Relaxed structures: Mg3Zn2O5

Biaxial strain was applied to Mg3Zn2O5 in the (010) plane. Positive strain is tensile. Indices refer to the conventional cell of the ordered crystal (C2/m). On the cubic axes of the simpler crystal in which Mg and Zn aren't told apart, (010) is of the type {110}. The atoms and the rest of the lattice relaxed, so that the only stress is the imposed one.

Mg3Zn2O5 (C2/m), relaxed in HSE06:
{"group": "C2/m", "cell": {"a": 9.929, "b": 2.994, "c": 7.325, "beta": 119.53}, "sites": [["Mg", "2b", 0, 0.5, 0], ["Mg", "4i", 0.197, 0.5, 0.7984], ["O", "2d", 0, 0.5, 0.5], ["O", "4i", 0.1014, 0, 0.9032], ["O", "4i", 0.2012, 0.5, 0.2951], ["Zn", "4i", 0.1012, 0, 0.3984]]}

Mg3Zn2O5 (C2/m), relaxed in r2SCAN+D3(BJ):
{"group": "C2/m", "cell": {"a": 9.883, "b": 2.98, "c": 7.291, "beta": 119.52}, "sites": [["Mg", "2b", 0, 0.5, 0], ["Mg", "4i", 0.1967, 0.5, 0.7981], ["O", "2d", 0, 0.5, 0.5], ["O", "4i", 0.1015, 0, 0.9034], ["O", "4i", 0.2013, 0.5, 0.2951], ["Zn", "4i", 0.1013, 0, 0.3984]]}

Mg3Zn2O5 (C2/m), -1.5% biaxial strain in the (010) plane, relaxed in HSE06:
{"group": "C2/m", "cell": {"a": 9.78, "b": 3.021, "c": 7.215, "beta": 119.53}, "sites": [["Mg", "2b", 0, 0.5, 0], ["Mg", "4i", 0.1973, 0.5, 0.7984], ["O", "2d", 0, 0.5, 0.5], ["O", "4i", 0.1015, 0, 0.9032], ["O", "4i", 0.2014, 0.5, 0.295], ["Zn", "4i", 0.101, 0, 0.3985]]}

Mg3Zn2O5 (C2/m), -1.5% biaxial strain in the (010) plane, relaxed in PBEsol:
{"group": "C2/m", "cell": {"a": 9.79, "b": 3.026, "c": 7.216, "beta": 119.51}, "sites": [["Mg", "2b", 0, 0.5, 0], ["Mg", "4i", 0.1966, 0.5, 0.7973], ["O", "2d", 0, 0.5, 0.5], ["O", "4i", 0.1015, 0, 0.9034], ["O", "4i", 0.2015, 0.5, 0.2958], ["Zn", "4i", 0.1011, 0, 0.3984]]}

Mg3Zn2O5 (C2/m), -1.5% biaxial strain in the (010) plane, relaxed in r2SCAN:
{"group": "C2/m", "cell": {"a": 9.778, "b": 3.021, "c": 7.213, "beta": 119.53}, "sites": [["Mg", "2b", 0, 0.5, 0], ["Mg", "4i", 0.197, 0.5, 0.798], ["O", "2d", 0, 0.5, 0.5], ["O", "4i", 0.1015, 0, 0.9033], ["O", "4i", 0.2014, 0.5, 0.2952], ["Zn", "4i", 0.1011, 0, 0.3986]]}

Mg3Zn2O5 (C2/m), -1.5% biaxial strain in the (010) plane, relaxed in r2SCAN+D3(BJ):
{"group": "C2/m", "cell": {"a": 9.734, "b": 3.008, "c": 7.181, "beta": 119.52}, "sites": [["Mg", "2b", 0, 0.5, 0], ["Mg", "4i", 0.197, 0.5, 0.7981], ["O", "2d", 0, 0.5, 0.5], ["O", "4i", 0.1015, 0, 0.9034], ["O", "4i", 0.2015, 0.5, 0.295], ["Zn", "4i", 0.1011, 0, 0.3985]]}

Mg3Zn2O5 (C2/m), -0.75% biaxial strain in the (010) plane, relaxed in HSE06:
{"group": "C2/m", "cell": {"a": 9.854, "b": 3.007, "c": 7.27, "beta": 119.53}, "sites": [["Mg", "2b", 0, 0.5, 0], ["Mg", "4i", 0.1971, 0.5, 0.7984], ["O", "2d", 0, 0.5, 0.5], ["O", "4i", 0.1015, 0, 0.9032], ["O", "4i", 0.2013, 0.5, 0.2951], ["Zn", "4i", 0.1011, 0, 0.3984]]}

Mg3Zn2O5 (C2/m), -0.75% biaxial strain in the (010) plane, relaxed in PBEsol:
{"group": "C2/m", "cell": {"a": 9.864, "b": 3.011, "c": 7.271, "beta": 119.51}, "sites": [["Mg", "2b", 0, 0.5, 0], ["Mg", "4i", 0.1964, 0.5, 0.7973], ["O", "2d", 0, 0.5, 0.5], ["O", "4i", 0.1015, 0, 0.9033], ["O", "4i", 0.2014, 0.5, 0.2958], ["Zn", "4i", 0.1013, 0, 0.3983]]}

Mg3Zn2O5 (C2/m), -0.75% biaxial strain in the (010) plane, relaxed in r2SCAN:
{"group": "C2/m", "cell": {"a": 9.853, "b": 3.007, "c": 7.268, "beta": 119.53}, "sites": [["Mg", "2b", 0, 0.5, 0], ["Mg", "4i", 0.1969, 0.5, 0.798], ["O", "2d", 0, 0.5, 0.5], ["O", "4i", 0.1015, 0, 0.9033], ["O", "4i", 0.2014, 0.5, 0.2952], ["Zn", "4i", 0.1012, 0, 0.3985]]}

Mg3Zn2O5 (C2/m), -0.75% biaxial strain in the (010) plane, relaxed in r2SCAN+D3(BJ):
{"group": "C2/m", "cell": {"a": 9.809, "b": 2.993, "c": 7.236, "beta": 119.52}, "sites": [["Mg", "2b", 0, 0.5, 0], ["Mg", "4i", 0.1969, 0.5, 0.7981], ["O", "2d", 0, 0.5, 0.5], ["O", "4i", 0.1015, 0, 0.9034], ["O", "4i", 0.2014, 0.5, 0.2951], ["Zn", "4i", 0.1012, 0, 0.3985]]}

Mg3Zn2O5 (C2/m), +0.75% biaxial strain in the (010) plane, relaxed in HSE06:
{"group": "C2/m", "cell": {"a": 10.003, "b": 2.981, "c": 7.38, "beta": 119.53}, "sites": [["Mg", "2b", 0, 0.5, 0], ["Mg", "4i", 0.1969, 0.5, 0.7984], ["O", "2d", 0, 0.5, 0.5], ["O", "4i", 0.1014, 0, 0.9031], ["O", "4i", 0.2011, 0.5, 0.2951], ["Zn", "4i", 0.1012, 0, 0.3983]]}

Mg3Zn2O5 (C2/m), +0.75% biaxial strain in the (010) plane, relaxed in PBEsol:
{"group": "C2/m", "cell": {"a": 10.013, "b": 2.984, "c": 7.381, "beta": 119.51}, "sites": [["Mg", "2b", 0, 0.5, 0], ["Mg", "4i", 0.196, 0.5, 0.7972], ["O", "2d", 0, 0.5, 0.5], ["O", "4i", 0.1015, 0, 0.9033], ["O", "4i", 0.2013, 0.5, 0.2959], ["Zn", "4i", 0.1016, 0, 0.3982]]}

Mg3Zn2O5 (C2/m), +0.75% biaxial strain in the (010) plane, relaxed in r2SCAN:
{"group": "C2/m", "cell": {"a": 10.001, "b": 2.981, "c": 7.378, "beta": 119.53}, "sites": [["Mg", "2b", 0, 0.5, 0], ["Mg", "4i", 0.1966, 0.5, 0.798], ["O", "2d", 0, 0.5, 0.5], ["O", "4i", 0.1015, 0, 0.9032], ["O", "4i", 0.2012, 0.5, 0.2953], ["Zn", "4i", 0.1014, 0, 0.3984]]}

Mg3Zn2O5 (C2/m), +0.75% biaxial strain in the (010) plane, relaxed in r2SCAN+D3(BJ):
{"group": "C2/m", "cell": {"a": 9.957, "b": 2.967, "c": 7.345, "beta": 119.52}, "sites": [["Mg", "2b", 0, 0.5, 0], ["Mg", "4i", 0.1966, 0.5, 0.7981], ["O", "2d", 0, 0.5, 0.5], ["O", "4i", 0.1015, 0, 0.9033], ["O", "4i", 0.2012, 0.5, 0.2951], ["Zn", "4i", 0.1014, 0, 0.3984]]}

Mg3Zn2O5 (C2/m), +1.5% biaxial strain in the (010) plane, relaxed in HSE06:
{"group": "C2/m", "cell": {"a": 10.078, "b": 2.97, "c": 7.435, "beta": 119.53}, "sites": [["Mg", "2b", 0, 0.5, 0], ["Mg", "4i", 0.1968, 0.5, 0.7984], ["O", "2d", 0, 0.5, 0.5], ["O", "4i", 0.1014, 0, 0.903], ["O", "4i", 0.2011, 0.5, 0.2952], ["Zn", "4i", 0.1013, 0, 0.3983]]}

Mg3Zn2O5 (C2/m), +1.5% biaxial strain in the (010) plane, relaxed in PBEsol:
{"group": "C2/m", "cell": {"a": 10.088, "b": 2.971, "c": 7.436, "beta": 119.51}, "sites": [["Mg", "2b", 0, 0.5, 0], ["Mg", "4i", 0.1958, 0.5, 0.7971], ["O", "2d", 0, 0.5, 0.5], ["O", "4i", 0.1014, 0, 0.9032], ["O", "4i", 0.2012, 0.5, 0.296], ["Zn", "4i", 0.1017, 0, 0.3982]]}

Mg3Zn2O5 (C2/m), +1.5% biaxial strain in the (010) plane, relaxed in r2SCAN:
{"group": "C2/m", "cell": {"a": 10.076, "b": 2.969, "c": 7.433, "beta": 119.53}, "sites": [["Mg", "2b", 0, 0.5, 0], ["Mg", "4i", 0.1964, 0.5, 0.798], ["O", "2d", 0, 0.5, 0.5], ["O", "4i", 0.1014, 0, 0.9032], ["O", "4i", 0.2011, 0.5, 0.2954], ["Zn", "4i", 0.1015, 0, 0.3984]]}

Mg3Zn2O5 (C2/m), +1.5% biaxial strain in the (010) plane, relaxed in r2SCAN+D3(BJ):
{"group": "C2/m", "cell": {"a": 10.031, "b": 2.955, "c": 7.4, "beta": 119.52}, "sites": [["Mg", "2b", 0, 0.5, 0], ["Mg", "4i", 0.1965, 0.5, 0.7981], ["O", "2d", 0, 0.5, 0.5], ["O", "4i", 0.1015, 0, 0.9033], ["O", "4i", 0.2012, 0.5, 0.2952], ["Zn", "4i", 0.1015, 0, 0.3983]]}

Mg3Zn2O5 (C2/m), +1.5% biaxial strain in the (010) plane, other dimensions held, relaxed in HSE06:
{"group": "C2/m", "cell": {"a": 10.078, "b": 2.994, "c": 7.435, "beta": 119.53}, "sites": [["Mg", "2b", 0, 0.5, 0], ["Mg", "4i", 0.1968, 0.5, 0.7983], ["O", "2d", 0, 0.5, 0.5], ["O", "4i", 0.1013, 0, 0.9029], ["O", "4i", 0.2011, 0.5, 0.2954], ["Zn", "4i", 0.1013, 0, 0.3984]]}

Mg3Zn2O5 (C2/m), +1.5% biaxial strain in the (010) plane, other dimensions held, relaxed in PBEsol:
{"group": "C2/m", "cell": {"a": 10.088, "b": 2.997, "c": 7.436, "beta": 119.51}, "sites": [["Mg", "2b", 0, 0.5, 0], ["Mg", "4i", 0.1958, 0.5, 0.797], ["O", "2d", 0, 0.5, 0.5], ["O", "4i", 0.1014, 0, 0.9031], ["O", "4i", 0.2013, 0.5, 0.2962], ["Zn", "4i", 0.1017, 0, 0.3983]]}

Mg3Zn2O5 (C2/m), +1.5% biaxial strain in the (010) plane, other dimensions held, relaxed in r2SCAN:
{"group": "C2/m", "cell": {"a": 10.076, "b": 2.993, "c": 7.433, "beta": 119.53}, "sites": [["Mg", "2b", 0, 0.5, 0], ["Mg", "4i", 0.1964, 0.5, 0.7978], ["O", "2d", 0, 0.5, 0.5], ["O", "4i", 0.1014, 0, 0.903], ["O", "4i", 0.2012, 0.5, 0.2956], ["Zn", "4i", 0.1015, 0, 0.3985]]}

Mg3Zn2O5 (C2/m), +1.5% biaxial strain in the (010) plane, other dimensions held, relaxed in r2SCAN+D3(BJ):
{"group": "C2/m", "cell": {"a": 10.031, "b": 2.98, "c": 7.4, "beta": 119.52}, "sites": [["Mg", "2b", 0, 0.5, 0], ["Mg", "4i", 0.1965, 0.5, 0.798], ["O", "2d", 0, 0.5, 0.5], ["O", "4i", 0.1014, 0, 0.9032], ["O", "4i", 0.2012, 0.5, 0.2954], ["Zn", "4i", 0.1015, 0, 0.3984]]}
